Relaxed structures: CaPCl

In CaPCl, every Ca atom was replaced by Sr or Ba. Each began in the structure of CaPCl, and the atoms and the lattice relaxed within its symmetry.

BaPCl (I4mm), held on the lattice of CaPCl, relaxed in PBEsol (VASP):
{"group": "I4mm", "cell": {"a": 4.067, "c": 9.991}, "sites": [["Ba", "2a", 0, 0, 0.9879], ["Cl", "2a", 0, 0, 0.6202], ["P", "2a", 0, 0, 0.3919]]}
